Relaxed structures: BaMgZnGa2

In BaMgZnGa2, a fraction x of the Mg atoms was replaced by In. Every composition used one cell of 10 atoms with 2 of these sites, and the atoms and the lattice relaxed.

BaMgZnGa2 (F222), relaxed in r2SCAN (our DFT code):
{"group": "F222", "cell": {"a": 6.482, "b": 6.508, "c": 11.242}, "sites": [["Ba", "4a", 0, 0, 0], ["Ga", "8g", 0, 0, 0.3836], ["Mg", "4d", 0.25, 0.25, 0.75], ["Zn", "4c", 0.25, 0.25, 0.25]]}

BaMgZnGa2 (F222), relaxed in PBEsol (our DFT code):
{"group": "F222", "cell": {"a": 6.413, "b": 6.438, "c": 11.138}, "sites": [["Ba", "4a", 0, 0, 0], ["Ga", "8g", 0, 0, 0.3842], ["Mg", "4d", 0.25, 0.25, 0.75], ["Zn", "4c", 0.25, 0.25, 0.25]]}

BaMgZnGa2 (F222), relaxed in PBEsol+D3(BJ) (VASP):
{"group": "F222", "cell": {"a": 6.315, "b": 6.334, "c": 10.965}, "sites": [["Ba", "4a", 0, 0, 0], ["Ga", "8g", 0, 0, 0.3842], ["Mg", "4d", 0.25, 0.25, 0.75], ["Zn", "4c", 0.25, 0.25, 0.25]]}

BaMgZnGa2 (F222), relaxed in r2SCAN+D3(BJ) (our DFT code):
{"group": "F222", "cell": {"a": 6.438, "b": 6.462, "c": 11.158}, "sites": [["Ba", "4a", 0, 0, 0], ["Ga", "8g", 0, 0, 0.3836], ["Mg", "4d", 0.25, 0.25, 0.75], ["Zn", "4c", 0.25, 0.25, 0.25]]}

BaMgZnGa2 (F222), relaxed in OFR2 (VASP):
{"group": "F222", "cell": {"a": 6.394, "b": 6.426, "c": 11.118}, "sites": [["Ba", "4a", 0, 0, 0], ["Ga", "8g", 0, 0, 0.384], ["Mg", "4d", 0.25, 0.25, 0.75], ["Zn", "4c", 0.25, 0.25, 0.25]]}

BaMgZnGa2 (F222), relaxed in HSE06 (our DFT code):
{"group": "F222", "cell": {"a": 6.522, "b": 6.558, "c": 11.308}, "sites": [["Ba", "4a", 0, 0, 0], ["Ga", "8g", 0, 0, 0.3846], ["Mg", "4d", 0.25, 0.25, 0.75], ["Zn", "4c", 0.25, 0.25, 0.25]]}

BaMgZnGa2 (F222), relaxed in HISS (our DFT code):
{"group": "F222", "cell": {"a": 6.508, "b": 6.545, "c": 11.254}, "sites": [["Ba", "4a", 0, 0, 0], ["Ga", "8g", 0, 0, 0.385], ["Mg", "4d", 0.25, 0.25, 0.75], ["Zn", "4c", 0.25, 0.25, 0.25]]}

BaMgZnGa2 (F222), relaxed in WC (SIESTA):
{"group": "F222", "cell": {"a": 6.401, "b": 6.421, "c": 11.221}, "sites": [["Ba", "4a", 0, 0, 0], ["Ga", "8g", 0, 0, 0.3846], ["Mg", "4d", 0.25, 0.25, 0.75], ["Zn", "4c", 0.25, 0.25, 0.25]]}

Ba2MgInZn2Ga4 (C222), relaxed in PBEsol (our DFT code):
{"group": "C222", "cell": {"a": 6.399, "b": 11.199, "c": 6.41}, "sites": [["Ba", "4k", 0.25, 0.25, 0.748], ["Ga", "8l", 0.2479, 0.1352, 0.2503], ["In", "2c", 0, 0.5, 0.5], ["Mg", "2a", 0, 0, 0], ["Zn", "2b", 0, 0.5, 0], ["Zn", "2d", 0, 0, 0.5]]}

Ba2MgInZn2Ga4 (C222), relaxed in PBEsol+D3(BJ) (VASP):
{"group": "C222", "cell": {"a": 6.294, "b": 11.044, "c": 6.308}, "sites": [["Ba", "4k", 0.25, 0.25, 0.7516], ["Ga", "8l", 0.2475, 0.3644, 0.2502], ["In", "2a", 0, 0, 0], ["Mg", "2c", 0, 0.5, 0.5], ["Zn", "2b", 0, 0.5, 0], ["Zn", "2d", 0, 0, 0.5]]}

Ba2MgInZn2Ga4 (C222), relaxed in r2SCAN+D3(BJ) (our DFT code):
{"group": "C222", "cell": {"a": 6.427, "b": 11.221, "c": 6.439}, "sites": [["Ba", "4k", 0.25, 0.25, 0.7518], ["Ga", "8l", 0.2476, 0.3652, 0.2496], ["In", "2a", 0, 0, 0], ["Mg", "2c", 0, 0.5, 0.5], ["Zn", "2b", 0, 0.5, 0], ["Zn", "2d", 0, 0, 0.5]]}

Ba2MgInZn2Ga4 (C222), relaxed in OFR2 (VASP):
{"group": "C222", "cell": {"a": 6.388, "b": 11.174, "c": 6.403}, "sites": [["Ba", "4k", 0.25, 0.25, 0.7481], ["Ga", "8l", 0.2479, 0.135, 0.2502], ["In", "2c", 0, 0.5, 0.5], ["Mg", "2a", 0, 0, 0], ["Zn", "2b", 0, 0.5, 0], ["Zn", "2d", 0, 0, 0.5]]}

Ba2MgInZn2Ga4 (C222), relaxed in HSE06 (our DFT code):
{"group": "C222", "cell": {"a": 6.5, "b": 11.385, "c": 6.514}, "sites": [["Ba", "4k", 0.25, 0.25, 0.7522], ["Ga", "8l", 0.2479, 0.3644, 0.2491], ["In", "2a", 0, 0, 0], ["Mg", "2c", 0, 0.5, 0.5], ["Zn", "2b", 0, 0.5, 0], ["Zn", "2d", 0, 0, 0.5]]}

Ba2MgInZn2Ga4 (C222), relaxed in HISS (our DFT code):
{"group": "C222", "cell": {"a": 6.479, "b": 11.324, "c": 6.494}, "sites": [["Ba", "4k", 0.25, 0.25, 0.7519], ["Ga", "8l", 0.2486, 0.3643, 0.2482], ["In", "2a", 0, 0, 0], ["Mg", "2c", 0, 0.5, 0.5], ["Zn", "2b", 0, 0.5, 0], ["Zn", "2d", 0, 0, 0.5]]}

Ba2MgInZn2Ga4 (C222), relaxed in WC (SIESTA):
{"group": "C222", "cell": {"a": 6.396, "b": 11.274, "c": 6.405}, "sites": [["Ba", "4k", 0.25, 0.25, 0.7521], ["Ga", "8l", 0.2476, 0.3646, 0.2503], ["In", "2a", 0, 0, 0], ["Mg", "2c", 0, 0.5, 0.5], ["Zn", "2b", 0, 0.5, 0], ["Zn", "2d", 0, 0, 0.5]]}

BaInZnGa2 (F222), relaxed in r2SCAN (our DFT code):
{"group": "F222", "cell": {"a": 6.457, "b": 6.465, "c": 11.365}, "sites": [["Ba", "4a", 0, 0, 0], ["Ga", "8g", 0, 0, 0.3852], ["In", "4d", 0.25, 0.25, 0.75], ["Zn", "4c", 0.25, 0.25, 0.25]]}

BaInZnGa2 (F222), relaxed in PBEsol (our DFT code):
{"group": "F222", "cell": {"a": 6.411, "b": 6.423, "c": 11.163}, "sites": [["Ba", "4a", 0, 0, 0], ["Ga", "8g", 0, 0, 0.385], ["In", "4d", 0.25, 0.25, 0.75], ["Zn", "4c", 0.25, 0.25, 0.25]]}

BaInZnGa2 (F222), relaxed in r2SCAN+D3(BJ) (our DFT code):
{"group": "F222", "cell": {"a": 6.405, "b": 6.411, "c": 11.312}, "sites": [["Ba", "4a", 0, 0, 0], ["Ga", "8g", 0, 0, 0.3856], ["In", "4d", 0.25, 0.25, 0.75], ["Zn", "4c", 0.25, 0.25, 0.25]]}

BaInZnGa2 (F222), relaxed in OFR2 (VASP):
{"group": "F222", "cell": {"a": 6.381, "b": 6.39, "c": 11.222}, "sites": [["Ba", "4a", 0, 0, 0], ["Ga", "8g", 0, 0, 0.3855], ["In", "4d", 0.25, 0.25, 0.75], ["Zn", "4c", 0.25, 0.25, 0.25]]}

BaInZnGa2 (F222), relaxed in HSE06 (our DFT code):
{"group": "F222", "cell": {"a": 6.464, "b": 6.469, "c": 11.486}, "sites": [["Ba", "4a", 0, 0, 0], ["Ga", "8g", 0, 0, 0.3864], ["In", "4d", 0.25, 0.25, 0.75], ["Zn", "4c", 0.25, 0.25, 0.25]]}

BaInZnGa2 (F222), relaxed in HISS (our DFT code):
{"group": "F222", "cell": {"a": 6.433, "b": 6.438, "c": 11.423}, "sites": [["Ba", "4a", 0, 0, 0], ["Ga", "8g", 0, 0, 0.3864], ["In", "4d", 0.25, 0.25, 0.75], ["Zn", "4c", 0.25, 0.25, 0.25]]}

BaInZnGa2 (F222), relaxed in WC (SIESTA):
{"group": "F222", "cell": {"a": 6.408, "b": 6.414, "c": 11.278}, "sites": [["Ba", "4a", 0, 0, 0], ["Ga", "8g", 0, 0, 0.3857], ["In", "4d", 0.25, 0.25, 0.75], ["Zn", "4c", 0.25, 0.25, 0.25]]}
